Crystal record: Zr3NbO8 (Pmmm)

Zr3NbO8 was built from Zr3TiO8 (Pmmm; itself made from ZrO2 by substitution) by replacing Ti by Hf, then replacing Hf by Nb.

VASP relaxed the cell in r2SCAN, with PBE PAW potentials (O, Zr_sv, Nb_sv), a 520 eV cutoff, Gaussian smearing of 0.1 eV. A copy was also relaxed with the machine-learned potential SevenNet-l3i5.

Computing times, on virtual CPUs of a shared server
Method | k-points | One run
r2SCAN (VASP) | 9×6×5 | not given
r2SCAN (GPAW) | 9×6×5 | 6.8 min on 8 CPUs
LAK (VASP) | 9×6×5 | not given
SevenNet-l3i5 | n/a | under 1 s on 1 CPU
One run is the wall time to compute the 12-atom cell from scratch, at fixed geometry with those k-points, plus any analysis of its bands, orbitals and charges, which differs between methods.

A machine-learned potential finds that this structure, once disturbed, distorts and gains at least 23 meV per atom. The density of states is a broadened average over interpolated bands, and can be 20% or more from the value at the Fermi level itself. The orbitals' densities at the program's own Fermi level add up to more than the r2SCAN density of states. Two such values in three are over 10% too low, and some by half.

The crystal is orthorhombic (Pmmm). Its primitive cell in JSON:
{"lattice_angstrom": [[3.5846, 0.0, 0.0], [0.0, 5.0505, 0.0], [0.0, 0.0, 7.172]], "species": ["O", "O", "O", "O", "O", "O", "O", "O", "Nb", "Zr", "Zr", "Zr"], "fractional": [[0.5, 0.748, 0.7467], [0.5, 0.252, 0.7467], [0.0, 0.2574, 0.5], [0.0, 0.7426, 0.5], [0.5, 0.748, 0.2533], [0.5, 0.252, 0.2533], [0.0, 0.2488, 0.0], [0.0, 0.7512, 0.0], [0.5, 0.5, 0.5], [0.0, 0.0, 0.7481], [0.0, 0.0, 0.2519], [0.5, 0.5, 0.0]]}

At 0 K, SevenNet-l3i5 finds it unstable, with imaginary vibration at the zone centre (down to 210i cm⁻¹).

Property | r2SCAN | SevenNet-l3i5
Formation energy (eV/atom) | −3.441 | −2.996
Volume per atom (Å³) | 10.82 | 11.25
Bulk modulus (GPa) | n/a | 257
Density of states within 0.4 eV of E_F (states/eV per atom) | 0.33 | n/a

It has no band gap in r2SCAN, and the states at the Fermi level are mainly Nb d.